Computed properties of CdGeO2Br2 (Pmm2)

This crystal was derived from CdGeO2Cl2 (Pmm2; itself made from AlOCl by substitution) by replacing Cl by Br.

How was it computed?
The geometry is from PBE+D3(BJ) (Quantum ESPRESSO, 45 Ry cutoff) under symmetry constraints.

Computing times, on virtual CPUs of a shared server
Method | k-points | One run
PBE+D3(BJ) (Quantum ESPRESSO) | 10×9×4 | 2.2 min on 4 CPUs
One run is the wall time to compute the 6-atom cell from scratch, at fixed geometry with those k-points, plus any analysis of its bands, orbitals and charges, which differs between methods.

A machine-learned potential finds that this structure, once disturbed, distorts and gains at least 32 meV per atom. The density of states is a broadened average over interpolated bands, and can be 20% or more from the value at the Fermi level itself. The orbitals' densities at the program's own Fermi level add up to more than the PBE+D3(BJ) density of states. Two such values in three are over 10% too low, and some by half. The formation energy's elemental references include the Br2 molecule.

Where are the atoms?
data_CdGeO2Br2
_symmetry_space_group_name_H-M 'Pmm2'
_symmetry_Int_Tables_number 25
_cell_length_a 3.43
_cell_length_b 3.698
_cell_length_c 9.037
_cell_angle_alpha 90
_cell_angle_beta 90
_cell_angle_gamma 90
loop_
_atom_site_label
_atom_site_fract_x
_atom_site_fract_y
_atom_site_fract_z
O1 0.5 0.5 0.9242
O2 0 0 0.0075
Br1 0 0 0.6765
Br2 0.5 0.5 0.3616
Ge1 0.5 0 0.887
Cd1 0 0.5 0.1432

What does the calculation predict?
Property | PBE+D3(BJ)
Formation energy (eV/atom) | −1.055
Volume per atom (Å³) | 19.10
Density of states at E_F (states/eV per atom) | 0.05

It has no band gap in PBE+D3(BJ), and the states at the Fermi level are mainly Br p.